Relaxed structures: SrAl2HfO6

In SrAl2HfO6 at 6 GPa, every Sr atom was replaced by Mg, Ca, Ba or Pb. Each began in the structure of SrAl2HfO6, and the atoms and the lattice relaxed at 6 GPa within its symmetry.

SrAl2HfO6 (P4/mmm), at 6 GPa, relaxed in PBE (VASP):
{"group": "P4/mmm", "cell": {"a": 3.674, "c": 7.357}, "sites": [["Al", "2g", 0, 0, 0.2464], ["Hf", "1c", 0.5, 0.5, 0], ["O", "1a", 0, 0, 0], ["O", "1b", 0, 0, 0.5], ["O", "4i", 0, 0.5, 0.2171], ["Sr", "1d", 0.5, 0.5, 0.5]]}

MgAl2HfO6 (P4/mmm), at 6 GPa, relaxed in PBE (VASP):
{"group": "P4/mmm", "cell": {"a": 3.591, "c": 7.3}, "sites": [["Al", "2g", 0, 0, 0.2514], ["Hf", "1c", 0.5, 0.5, 0], ["Mg", "1d", 0.5, 0.5, 0.5], ["O", "1a", 0, 0, 0], ["O", "1b", 0, 0, 0.5], ["O", "4i", 0, 0.5, 0.2234]]}

CaAl2HfO6 (P4/mmm), at 6 GPa, relaxed in PBE (VASP):
{"group": "P4/mmm", "cell": {"a": 3.633, "c": 7.315}, "sites": [["Al", "2g", 0, 0, 0.2492], ["Ca", "1d", 0.5, 0.5, 0.5], ["Hf", "1c", 0.5, 0.5, 0], ["O", "1a", 0, 0, 0], ["O", "1b", 0, 0, 0.5], ["O", "4i", 0, 0.5, 0.2207]]}

BaAl2HfO6 (P4/mmm), at 6 GPa, relaxed in PBE (VASP):
{"group": "P4/mmm", "cell": {"a": 3.73, "c": 7.429}, "sites": [["Al", "2g", 0, 0, 0.2423], ["Ba", "1d", 0.5, 0.5, 0.5], ["Hf", "1c", 0.5, 0.5, 0], ["O", "1a", 0, 0, 0], ["O", "1b", 0, 0, 0.5], ["O", "4i", 0, 0.5, 0.2116]]}

PbAl2HfO6 (P4/mmm), at 6 GPa, relaxed in PBE (VASP):
{"group": "P4/mmm", "cell": {"a": 3.685, "c": 7.432}, "sites": [["Al", "2g", 0, 0, 0.2442], ["Hf", "1c", 0.5, 0.5, 0], ["O", "1a", 0, 0, 0], ["O", "1b", 0, 0, 0.5], ["O", "4i", 0, 0.5, 0.2132], ["Pb", "1d", 0.5, 0.5, 0.5]]}
